Relaxed structures: GeS2

The amount of Te in GeS2 was varied, by putting it in place of one S atom in cells of 48, 30 and 12 atoms. In each cell the atoms and the lattice relaxed.

Te substituting for S in GeS2 (I-42d), 3.12% Te, relaxed in HSE06 (our DFT code):
{"group": "C2", "cell": {"a": 21.381, "b": 11.506, "c": 11.568, "beta": 122.19}, "sites": [["Ge", "4c", 0.0623, 0.9374, 0.6849], ["Ge", "4c", 0.0624, 0.4371, 0.1887], ["Ge", "4c", 0.0629, 0.4357, 0.6871], ["Ge", "4c", 0.0669, 0.939, 0.2015], ["Ge", "4c", 0.1865, 0.6864, 0.3108], ["Ge", "4c", 0.1873, 0.6872, 0.8121], ["Ge", "4c", 0.1886, 0.1861, 0.8138], ["Ge", "4c", 0.1905, 0.1872, 0.3199], ["S", "2a", 0, 0.5451, 0], ["S", "2b", 0, 0.049, 0.5], ["S", "2b", 0, 0.5449, 0.5], ["S", "4c", 0.0002, 0.3254, 0.75], ["S", "4c", 0.0029, 0.8266, 0.2596], ["S", "4c", 0.123, 0.5632, 0.3588], ["S", "4c", 0.1238, 0.562, 0.8579], ["S", "4c", 0.125, 0.8138, 0.1432], ["S", "4c", 0.125, 0.0606, 0.8586], ["S", "4c", 0.1262, 0.8121, 0.6403], ["S", "4c", 0.1267, 0.311, 0.6418], ["S", "4c", 0.1287, 0.3135, 0.1482], ["S", "4c", 0.1323, 0.0611, 0.3762], ["S", "4c", 0.2473, 0.7982, 0.4957], ["S", "4c", 0.2483, 0.5754, 0.2473], ["S", "4c", 0.2495, 0.5769, 0.7486], ["S", "4c", 0.2497, 0.7963, 0.9996], ["Te", "2a", 0, 0.0767, 0]]}

Te substituting for S in GeS2 (I-42d), 3.12% Te, relaxed in PBEsol (our DFT code):
{"group": "C2", "cell": {"a": 21.221, "b": 11.231, "c": 11.283, "beta": 121.59}, "sites": [["Ge", "4c", 0.0622, 0.4375, 0.189], ["Ge", "4c", 0.0622, 0.9376, 0.6851], ["Ge", "4c", 0.0631, 0.4353, 0.6873], ["Ge", "4c", 0.0668, 0.9391, 0.2007], ["Ge", "4c", 0.1863, 0.686, 0.3104], ["Ge", "4c", 0.1872, 0.6873, 0.8124], ["Ge", "4c", 0.1888, 0.1858, 0.8136], ["Ge", "4c", 0.1906, 0.1871, 0.3203], ["S", "2a", 0, 0.5526, 0], ["S", "2b", 0, 0.0561, 0.5], ["S", "2b", 0, 0.5515, 0.5], ["S", "4c", 0.0006, 0.318, 0.7509], ["S", "4c", 0.0029, 0.8198, 0.2591], ["S", "4c", 0.1227, 0.5636, 0.3663], ["S", "4c", 0.1238, 0.5617, 0.8651], ["S", "4c", 0.1249, 0.061, 0.8657], ["S", "4c", 0.125, 0.8137, 0.1358], ["S", "4c", 0.1259, 0.8119, 0.6332], ["S", "4c", 0.1267, 0.3107, 0.6344], ["S", "4c", 0.1289, 0.3142, 0.1418], ["S", "4c", 0.1323, 0.0608, 0.3831], ["S", "4c", 0.2472, 0.805, 0.4954], ["S", "4c", 0.2481, 0.5677, 0.2471], ["S", "4c", 0.2496, 0.8035, 0], ["S", "4c", 0.2497, 0.57, 0.7494], ["Te", "2a", 0, 0.0854, 0]]}

Te substituting for S in GeS2 (I-42d), 3.12% Te, relaxed in r2SCAN (our DFT code):
{"group": "C2", "cell": {"a": 21.333, "b": 11.409, "c": 11.464, "beta": 121.98}, "sites": [["Ge", "4c", 0.0624, 0.0624, 0.6889], ["Ge", "4c", 0.0624, 0.5624, 0.185], ["Ge", "4c", 0.063, 0.0606, 0.1872], ["Ge", "4c", 0.0668, 0.5637, 0.7014], ["Ge", "4c", 0.1864, 0.3111, 0.8107], ["Ge", "4c", 0.1874, 0.3122, 0.3123], ["Ge", "4c", 0.1888, 0.8111, 0.3136], ["Ge", "4c", 0.1905, 0.8123, 0.82], ["S", "2a", 0, 0.1724, 0], ["S", "2a", 0, 0.6764, 0], ["S", "2b", 0, 0.173, 0.5], ["S", "4c", 0.0004, 0.9479, 0.2504], ["S", "4c", 0.0027, 0.449, 0.7593], ["S", "4c", 0.1229, 0.1883, 0.8618], ["S", "4c", 0.1239, 0.1868, 0.3606], ["S", "4c", 0.1248, 0.4384, 0.6405], ["S", "4c", 0.1253, 0.6855, 0.3612], ["S", "4c", 0.1261, 0.4369, 0.1376], ["S", "4c", 0.1266, 0.9359, 0.139], ["S", "4c", 0.1292, 0.9395, 0.6463], ["S", "4c", 0.1321, 0.6862, 0.8784], ["S", "4c", 0.2474, 0.4256, 0.9955], ["S", "4c", 0.2481, 0.1977, 0.747], ["S", "4c", 0.2496, 0.1995, 0.2489], ["S", "4c", 0.2497, 0.4239, 0.4998], ["Te", "2b", 0, 0.7043, 0.5]]}

Te substituting for S in GeS2 (I-42d), 3.12% Te, relaxed in LDA (CP2K) (doubtful: it relaxed to a cell whose proportions differ from the given one's by over 8%):
{"group": "C2", "cell": {"a": 21.22, "b": 10.734, "c": 10.764, "beta": 120.02}, "sites": [["Ge", "4c", 0.0623, 0.5622, 0.1856], ["Ge", "4c", 0.0625, 0.0637, 0.6895], ["Ge", "4c", 0.0631, 0.0614, 0.187], ["Ge", "4c", 0.067, 0.5616, 0.7015], ["Ge", "4c", 0.1871, 0.31, 0.8112], ["Ge", "4c", 0.1877, 0.3126, 0.3133], ["Ge", "4c", 0.1881, 0.8111, 0.3125], ["Ge", "4c", 0.1899, 0.8119, 0.8193], ["S", "2a", 0, 0.1844, 0], ["S", "2a", 0, 0.6867, 0], ["S", "2b", 0, 0.1851, 0.5], ["S", "4c", 0.0002, 0.938, 0.25], ["S", "4c", 0.0023, 0.4372, 0.759], ["S", "4c", 0.1234, 0.1889, 0.874], ["S", "4c", 0.1243, 0.1868, 0.3722], ["S", "4c", 0.1247, 0.6865, 0.3719], ["S", "4c", 0.1255, 0.4373, 0.6299], ["S", "4c", 0.126, 0.9362, 0.1269], ["S", "4c", 0.126, 0.4366, 0.1272], ["S", "4c", 0.1293, 0.9413, 0.6359], ["S", "4c", 0.1314, 0.6854, 0.8882], ["S", "4c", 0.2482, 0.4357, 0.9959], ["S", "4c", 0.2488, 0.1861, 0.7471], ["S", "4c", 0.2498, 0.6889, 0.7496], ["S", "4c", 0.25, 0.9352, 0.4992], ["Te", "2b", 0, 0.7145, 0.5]]}

Te substituting for S in GeS2 (I-42d), 5% Te, relaxed in HSE06 (our DFT code):
30
Lattice="-0.076 0 -9.0724 2.8714 8.6414 -4.5122 8.6893 -2.8801 -4.4642" pbc="T T T"
S 10.057 4.192 -14.664
Ge 8.602 2.913 -13.56
S 7.242 -1.417 -12.547
S 4.017 7.205 -12.514
S 9.838 1.44 -12.446
S 7.334 4.349 -12.422
Ge 8.528 -0.012 -11.369
Ge 2.81 5.78 -11.298
Ge 8.616 5.774 -11.288
S 1.356 1.263 -10.196
S 7.136 1.279 -10.2
S 10.07 4.488 -10.189
S 7.172 7.043 -10.158
S 4.267 -1.269 -10.082
S 4.27 4.542 -10.145
Ge 5.738 0.021 -9.015
Ge 5.753 5.766 -9.015
Ge 11.493 5.76 -9.04
S 7.014 -1.412 -7.882
S 4.498 1.473 -7.868
S 7.043 4.319 -7.926
S 4.534 7.191 -7.814
Ge 5.793 2.9 -6.749
Te 1.419 1.303 -5.67
S 7.261 1.642 -5.647
S 4.404 4.165 -5.557
Ge 2.989 2.866 -4.419
S 1.663 4.288 -3.323
S 4.255 1.449 -3.236
Ge 2.938 0.001 -2.176

Te substituting for S in GeS2 (I-42d), 5% Te, relaxed in PBEsol (our DFT code):
30
Lattice="-0.0695 -0.0003 -9.0684 2.7999 8.4295 -4.5114 8.4683 -2.8097 -4.4668" pbc="T T T"
S 9.806 4.181 -14.662
Ge 8.387 2.851 -13.556
S 6.984 -1.372 -12.552
S 9.68 1.41 -12.453
S 3.993 7.022 -12.515
S 7.064 4.246 -12.419
Ge 8.331 -0.016 -11.375
Ge 2.731 5.637 -11.294
Ge 8.392 5.637 -11.285
S 1.33 1.31 -10.189
S 6.987 1.325 -10.194
S 9.806 4.297 -10.185
S 6.977 6.956 -10.159
S 4.179 -1.319 -10.084
S 4.157 4.348 -10.143
Ge 5.615 0.021 -9.016
Ge 5.606 5.621 -9.012
Ge 11.196 5.619 -9.045
S 6.927 -1.386 -7.878
S 4.31 1.425 -7.869
S 6.944 4.207 -7.926
S 4.345 7.014 -7.802
Ge 5.638 2.829 -6.748
Te 1.391 1.166 -5.673
S 7.075 1.527 -5.642
S 4.277 4.142 -5.564
Ge 2.903 2.793 -4.418
S 1.528 4.178 -3.322
S 4.231 1.425 -3.231
Ge 2.877 0.004 -2.173

Te substituting for S in GeS2 (I-42d), 5% Te, relaxed in r2SCAN (our DFT code):
30
Lattice="-0.071 -0.0004 -9.075 2.8473 8.57 -4.5145 8.6116 -2.8565 -4.4698" pbc="T T T"
S 9.971 4.19 -14.673
Ge 8.529 2.893 -13.567
S 7.155 -1.403 -12.556
S 9.787 1.432 -12.457
S 4.012 7.133 -12.529
S 7.24 4.313 -12.428
Ge 8.462 -0.01 -11.38
Ge 2.784 5.731 -11.303
Ge 8.535 5.728 -11.292
S 1.352 1.277 -10.197
S 7.092 1.298 -10.2
S 9.975 4.422 -10.193
S 7.098 7.015 -10.167
S 4.246 -1.287 -10.092
S 4.231 4.474 -10.149
Ge 5.7 0.023 -9.021
Ge 5.701 5.716 -9.018
Ge 11.39 5.71 -9.049
S 6.983 -1.4 -7.876
S 4.436 1.463 -7.883
S 7.012 4.284 -7.929
S 4.468 7.121 -7.804
Ge 5.74 2.878 -6.755
Te 1.41 1.258 -5.674
S 7.194 1.603 -5.648
S 4.358 4.16 -5.568
Ge 2.96 2.844 -4.422
S 1.614 4.252 -3.327
S 4.246 1.439 -3.239
Ge 2.918 -0.001 -2.177

Te substituting for S in GeS2 (I-42d), 5% Te, relaxed in LDA (CP2K) (doubtful: it relaxed to a cell whose proportions differ from the given one's by over 8%):
30
Lattice="-0.0593 -0.0011 -9.2157 2.6748 8.0666 -4.5861 8.0808 -2.6885 -4.5459" pbc="T T T"
S 9.355 4.074 -14.916
Ge 8.002 2.736 -13.786
S 6.607 -1.308 -12.756
S 9.312 1.364 -12.669
S 3.889 6.7 -12.727
S 6.673 4.067 -12.625
Ge 7.955 0.004 -11.571
Ge 2.608 5.396 -11.479
Ge 8.013 5.39 -11.47
S 1.285 1.314 -10.351
S 4.014 -1.328 -10.27
S 6.689 1.341 -10.346
S 9.361 4.043 -10.346
S 3.965 4.092 -10.307
S 6.658 6.714 -10.325
Ge 5.377 0.018 -9.166
Ge 5.356 5.37 -9.156
Ge 10.69 5.375 -9.192
S 6.698 4.012 -8.055
S 6.686 -1.332 -7.998
S 4.048 1.351 -8.013
S 4.087 6.693 -7.919
Ge 5.372 2.702 -6.867
Te 1.331 1.059 -5.766
S 6.742 1.396 -5.732
S 4.076 4.035 -5.677
Ge 2.774 2.69 -4.489
S 1.384 4.004 -3.379
S 4.106 1.371 -3.297
Ge 2.753 0.002 -2.217

Te substituting for S in GeS2 (I-42d), 12.5% Te, relaxed in HSE06 (our DFT code):
12
Lattice="0 5.7692 0 5.9281 0 0.1147 -0.1825 0 -9.2004" pbc="T T T"
S 4.41 1.487 -8.052
S 1.02 4.343 -8.128
Ge 5.699 2.885 -6.871
Te 1.368 1.338 -5.722
S 4.332 4.174 -5.664
Ge 2.965 2.885 -4.458
S 4.254 1.487 -3.277
S 1.716 4.343 -3.315
Ge 2.966 0.035 -2.183
S 1.459 1.292 -1.121
S 4.423 4.542 -1.064
Ge 5.88 0.035 0.055

Te substituting for S in GeS2 (I-42d), 12.5% Te, relaxed in PBEsol (our DFT code):
12
Lattice="0 5.6143 0 5.7593 0 0.1059 -0.1633 0 -9.2205" pbc="T T T"
S 4.204 1.449 -8.077
S 1.084 4.231 -8.14
Ge 5.546 2.802 -6.892
Te 1.338 1.195 -5.736
S 4.217 4.143 -5.683
Ge 2.888 2.802 -4.475
S 4.231 1.449 -3.29
S 1.592 4.231 -3.333
Ge 2.888 0.043 -2.193
S 1.419 1.349 -1.126
S 4.299 4.336 -1.073
Ge 5.71 0.043 0.047

Te substituting for S in GeS2 (I-42d), 12.5% Te, relaxed in r2SCAN (our DFT code):
12
Lattice="0 5.7279 0 5.8775 0 0.1095 -0.1728 0 -9.2042" pbc="T T T"
S 4.351 1.476 -8.063
S 1.045 4.307 -8.138
Ge 5.654 2.866 -6.88
Te 1.361 1.3 -5.725
S 4.3 4.172 -5.67
Ge 2.946 2.866 -4.461
S 4.249 1.476 -3.278
S 1.677 4.307 -3.312
Ge 2.942 0.037 -2.185
S 1.448 1.311 -1.123
S 4.387 4.483 -1.068
Ge 5.831 0.037 0.049

Te substituting for S in GeS2 (I-42d), 12.5% Te, relaxed in LDA (CP2K) (doubtful: it relaxed to a cell whose proportions differ from the given one's by over 8%):
12
Lattice="0 5.3996 0 5.5056 0 0.1039 -0.1498 0 -9.3494" pbc="T T T"
S 1.102 4.06 -8.267
S 3.953 1.387 -8.189
Ge 5.297 2.699 -7.002
Te 1.283 1.09 -5.817
S 4.036 4.043 -5.765
Ge 2.774 2.699 -4.529
S 1.463 4.06 -3.368
S 4.118 1.387 -3.342
Ge 2.763 0.046 -2.227
S 1.358 1.363 -1.143
S 4.11 4.116 -1.091
Ge 5.458 0.046 0.045
